Relaxed structures: IrAgGa6

In IrAgGa6 at 4 GPa, every Ag atom was replaced by Cu or Pt. Each began in the structure of IrAgGa6, and the atoms and the lattice relaxed at 4 GPa within its symmetry.

IrCuGa6 (P-6m2), at 4 GPa, relaxed in PBEsol (VASP):
{"group": "P-6m2", "cell": {"a": 4.303, "c": 7.688}, "sites": [["Cu", "1a", 0, 0, 0], ["Ga", "1e", "2/3", "1/3", 0], ["Ga", "1f", "2/3", "1/3", 0.5], ["Ga", "2g", 0, 0, 0.3233], ["Ga", "2h", "1/3", "2/3", 0.1697], ["Ir", "1d", "1/3", "2/3", 0.5]]}

IrPtGa6 (P-6m2), at 4 GPa, relaxed in PBEsol (VASP):
{"group": "P-6m2", "cell": {"a": 4.343, "c": 7.702}, "sites": [["Ga", "1e", "2/3", "1/3", 0], ["Ga", "1f", "2/3", "1/3", 0.5], ["Ga", "2g", 0, 0, 0.3322], ["Ga", "2h", "1/3", "2/3", 0.1724], ["Ir", "1d", "1/3", "2/3", 0.5], ["Pt", "1a", 0, 0, 0]]}
